Relaxed structures: NbF4

In NbF4, a fraction x of the Nb atoms was replaced by Ta. Every composition used one cell of 10 atoms with 2 of these sites, and the atoms and the lattice relaxed.

TaNbF8 (Cmmm), relaxed in rVV10 (our DFT code) (doubtful: it relaxed to a cell whose proportions differ from the given one's by over 8%):
{"group": "Cmmm", "cell": {"a": 5.832, "b": 7.905, "c": 5.831}, "sites": [["F", "4i", 0, 0.2412, 0], ["F", "4j", 0, 0.2591, 0.5], ["F", "8o", 0.2432, 0, 0.2424], ["Nb", "2c", 0, 0.5, 0.5], ["Ta", "2a", 0, 0, 0]]}

TaNbF8 (Cmmm), relaxed in optB86b-vdW (VASP):
{"group": "Cmmm", "cell": {"a": 5.811, "b": 7.902, "c": 5.817}, "sites": [["F", "4i", 0, 0.2402, 0], ["F", "4j", 0, 0.2577, 0.5], ["F", "8o", 0.2421, 0, 0.2408], ["Nb", "2c", 0, 0.5, 0.5], ["Ta", "2a", 0, 0, 0]]}

TaNbF8 (Cmmm), relaxed in HSE06+D3(BJ) (our DFT code):
{"group": "Cmmm", "cell": {"a": 5.81, "b": 8.06, "c": 5.793}, "sites": [["F", "4i", 0, 0.2319, 0], ["F", "4j", 0, 0.2676, 0.5], ["F", "8o", 0.2369, 0, 0.236], ["Nb", "2c", 0, 0.5, 0.5], ["Ta", "2a", 0, 0, 0]]}

TaNbF8 (Cmmm), relaxed in LDA (SIESTA):
{"group": "Cmmm", "cell": {"a": 5.659, "b": 7.512, "c": 5.671}, "sites": [["F", "4i", 0, 0.2503, 0], ["F", "4j", 0, 0.2482, 0.5], ["F", "8o", 0.2453, 0, 0.2442], ["Nb", "2c", 0, 0.5, 0.5], ["Ta", "2a", 0, 0, 0]]}

TaF4 (I4/mmm), relaxed in r2SCAN+D3(BJ) (our DFT code) (doubtful):
{"group": "I4/mmm", "cell": {"a": 4.065, "c": 7.885}, "sites": [["F", "4c", 0, 0.5, 0], ["F", "4e", 0, 0, 0.2386], ["Ta", "2a", 0, 0, 0]]}

TaF4 (I4/mmm), relaxed in optB86b-vdW (VASP):
{"group": "I4/mmm", "cell": {"a": 4.075, "c": 7.87}, "sites": [["F", "4c", 0, 0.5, 0], ["F", "4e", 0, 0, 0.2421], ["Ta", "2a", 0, 0, 0]]}

TaF4 (started in I4/mmm), relaxed in HSE06+D3(BJ) (our DFT code):
{"group": "Fmmm", "cell": {"a": 5.743, "b": 5.746, "c": 8.105}, "sites": [["F", "8e", 0.25, 0.25, 0], ["F", "8i", 0, 0, 0.2313], ["Ta", "4a", 0, 0, 0]]}
